Relaxed structures: Sb4Se3

Hydrostatic pressure was applied to Sb4Se3. The atoms and the lattice relaxed at each pressure.

Sb4Se3 (R-3m), relaxed in rVV10 (our DFT code):
{"group": "R-3m", "cell": {"a": 4.226, "c": 40.258}, "sites": [["Sb", "6c", 0, 0, 0.1467], ["Sb", "6c", 0, 0, 0.2872], ["Se", "3a", 0, 0, 0], ["Se", "6c", 0, 0, 0.4173]]}

Sb4Se3 (R-3m), at 1 GPa, relaxed in rVV10 (our DFT code):
{"group": "R-3m", "cell": {"a": 4.206, "c": 39.674}, "sites": [["Sb", "6c", 0, 0, 0.1464], ["Sb", "6c", 0, 0, 0.2869], ["Se", "3a", 0, 0, 0], ["Se", "6c", 0, 0, 0.4182]]}

Sb4Se3 (R-3m), at 1 GPa, relaxed in optPBE-vdW (VASP):
{"group": "R-3m", "cell": {"a": 4.183, "c": 40.03}, "sites": [["Sb", "6c", 0, 0, 0.1464], ["Sb", "6c", 0, 0, 0.2874], ["Se", "3a", 0, 0, 0], ["Se", "6c", 0, 0, 0.4173]]}

Sb4Se3 (R-3m), at 1 GPa, relaxed in r2SCAN+D3(BJ) (VASP):
{"group": "R-3m", "cell": {"a": 4.104, "c": 39.547}, "sites": [["Sb", "6c", 0, 0, 0.1465], ["Sb", "6c", 0, 0, 0.2877], ["Se", "3a", 0, 0, 0], ["Se", "6c", 0, 0, 0.417]]}

Sb4Se3 (R-3m), at 1 GPa, relaxed in HSE06+D3(BJ) (our DFT code):
{"group": "R-3m", "cell": {"a": 4.054, "c": 38.256}, "sites": [["Sb", "6c", 0, 0, 0.1459], ["Sb", "6c", 0, 0, 0.2869], ["Se", "3a", 0, 0, 0], ["Se", "6c", 0, 0, 0.4188]]}

Sb4Se3 (R-3m), at 2 GPa, relaxed in rVV10 (our DFT code):
{"group": "R-3m", "cell": {"a": 4.185, "c": 39.21}, "sites": [["Sb", "6c", 0, 0, 0.1461], ["Sb", "6c", 0, 0, 0.2866], ["Se", "3a", 0, 0, 0], ["Se", "6c", 0, 0, 0.419]]}

Sb4Se3 (R-3m), at 2 GPa, relaxed in optPBE-vdW (VASP):
{"group": "R-3m", "cell": {"a": 4.165, "c": 39.421}, "sites": [["Sb", "6c", 0, 0, 0.1461], ["Sb", "6c", 0, 0, 0.287], ["Se", "3a", 0, 0, 0], ["Se", "6c", 0, 0, 0.4184]]}

Sb4Se3 (R-3m), at 2 GPa, relaxed in r2SCAN+D3(BJ) (VASP):
{"group": "R-3m", "cell": {"a": 4.09, "c": 38.96}, "sites": [["Sb", "6c", 0, 0, 0.1462], ["Sb", "6c", 0, 0, 0.2873], ["Se", "3a", 0, 0, 0], ["Se", "6c", 0, 0, 0.4179]]}

Sb4Se3 (R-3m), at 2 GPa, relaxed in HSE06+D3(BJ) (our DFT code):
{"group": "R-3m", "cell": {"a": 4.037, "c": 37.92}, "sites": [["Sb", "6c", 0, 0, 0.1457], ["Sb", "6c", 0, 0, 0.2867], ["Se", "3a", 0, 0, 0], ["Se", "6c", 0, 0, 0.4194]]}

Sb4Se3 (R-3m), at 3 GPa, relaxed in rVV10 (our DFT code):
{"group": "R-3m", "cell": {"a": 4.166, "c": 38.83}, "sites": [["Sb", "6c", 0, 0, 0.1459], ["Sb", "6c", 0, 0, 0.2864], ["Se", "3a", 0, 0, 0], ["Se", "6c", 0, 0, 0.4196]]}

Sb4Se3 (R-3m), at 3 GPa, relaxed in LDA (VASP):
{"group": "R-3m", "cell": {"a": 4.058, "c": 37.286}, "sites": [["Sb", "6c", 0, 0, 0.145], ["Sb", "6c", 0, 0, 0.2862], ["Se", "3a", 0, 0, 0], ["Se", "6c", 0, 0, 0.421]]}

Sb4Se3 (R-3m), at 3 GPa, relaxed in optPBE-vdW (VASP):
{"group": "R-3m", "cell": {"a": 4.147, "c": 38.941}, "sites": [["Sb", "6c", 0, 0, 0.1458], ["Sb", "6c", 0, 0, 0.2867], ["Se", "3a", 0, 0, 0], ["Se", "6c", 0, 0, 0.4191]]}

Sb4Se3 (R-3m), at 3 GPa, relaxed in r2SCAN+D3(BJ) (VASP):
{"group": "R-3m", "cell": {"a": 4.076, "c": 38.496}, "sites": [["Sb", "6c", 0, 0, 0.1459], ["Sb", "6c", 0, 0, 0.287], ["Se", "3a", 0, 0, 0], ["Se", "6c", 0, 0, 0.4187]]}

Sb4Se3 (R-3m), at 3 GPa, relaxed in HSE06+D3(BJ) (our DFT code):
{"group": "R-3m", "cell": {"a": 4.021, "c": 37.642}, "sites": [["Sb", "6c", 0, 0, 0.1455], ["Sb", "6c", 0, 0, 0.2865], ["Se", "3a", 0, 0, 0], ["Se", "6c", 0, 0, 0.4199]]}
